Relaxed structures: KAuI2

In KAuI2, every K atom was replaced by Na, Rb or Ag. Each began in the structure of KAuI2, and the atoms and the lattice relaxed within its symmetry.

KAuI2 (P63/mmc), relaxed in r2SCAN (our DFT code):
{"group": "P6_3/mmc", "cell": {"a": 5.545, "c": 16.476}, "sites": [["Au", "2c", "1/3", "2/3", 0.25], ["I", "4f", "1/3", "2/3", 0.0948], ["K", "2a", 0, 0, 0]]}

KAuI2 (P63/mmc), relaxed in optB86b-vdW (VASP):
{"group": "P6_3/mmc", "cell": {"a": 5.354, "c": 16.732}, "sites": [["Au", "2c", "1/3", "2/3", 0.25], ["I", "4f", "1/3", "2/3", 0.0967], ["K", "2a", 0, 0, 0]]}

NaAuI2 (P63/mmc), relaxed in PBEsol (our DFT code):
{"group": "P6_3/mmc", "cell": {"a": 4.885, "c": 16.24}, "sites": [["Au", "2c", "1/3", "2/3", 0.25], ["I", "4f", "1/3", "2/3", 0.0937], ["Na", "2a", 0, 0, 0]]}

NaAuI2 (P63/mmc), relaxed in optB86b-vdW (VASP):
{"group": "P6_3/mmc", "cell": {"a": 4.694, "c": 16.813}, "sites": [["Au", "2c", "1/3", "2/3", 0.25], ["I", "4f", "1/3", "2/3", 0.0973], ["Na", "2a", 0, 0, 0]]}

RbAuI2 (P63/mmc), relaxed in PBEsol (our DFT code):
{"group": "P6_3/mmc", "cell": {"a": 5.946, "c": 15.534}, "sites": [["Au", "2c", "1/3", "2/3", 0.25], ["I", "4f", "1/3", "2/3", 0.0867], ["Rb", "2a", 0, 0, 0]]}

RbAuI2 (P63/mmc), relaxed in optB86b-vdW (VASP):
{"group": "P6_3/mmc", "cell": {"a": 5.723, "c": 16.414}, "sites": [["Au", "2c", "1/3", "2/3", 0.25], ["I", "4f", "1/3", "2/3", 0.0938], ["Rb", "2a", 0, 0, 0]]}

AgAuI2 (P63/mmc), unstable to distortion according to a learned potential, relaxed in PBEsol (our DFT code):
{"group": "P6_3/mmc", "cell": {"a": 4.421, "c": 16.306}, "sites": [["Ag", "2a", 0, 0, 0], ["Au", "2c", "1/3", "2/3", 0.25], ["I", "4f", "1/3", "2/3", 0.0938]]}

AgAuI2 (P63/mmc), unstable to distortion according to a learned potential, relaxed in optB86b-vdW (VASP):
{"group": "P6_3/mmc", "cell": {"a": 4.403, "c": 16.692}, "sites": [["Ag", "2a", 0, 0, 0], ["Au", "2c", "1/3", "2/3", 0.25], ["I", "4f", "1/3", "2/3", 0.0957]]}

AgAuI2 (P63/mmc), held on the lattice of KAuI2, relaxed in r2SCAN (our DFT code):
{"group": "P6_3/mmc", "cell": {"a": 5.546, "c": 16.473}, "sites": [["Ag", "2a", 0, 0, 0], ["Au", "2c", "1/3", "2/3", 0.25], ["I", "4f", "1/3", "2/3", 0.092]]}

AgAuI2 (P63/mmc), held on the lattice of KAuI2, relaxed in PBEsol (our DFT code):
{"group": "P6_3/mmc", "cell": {"a": 5.644, "c": 15.743}, "sites": [["Ag", "2a", 0, 0, 0], ["Au", "2c", "1/3", "2/3", 0.25], ["I", "4f", "1/3", "2/3", 0.0864]]}

AgAuI2 (P63/mmc), held on the lattice of KAuI2, relaxed in optB86b-vdW (VASP):
{"group": "P6_3/mmc", "cell": {"a": 5.353, "c": 16.733}, "sites": [["Ag", "2a", 0, 0, 0], ["Au", "2c", "1/3", "2/3", 0.25], ["I", "4f", "1/3", "2/3", 0.0932]]}
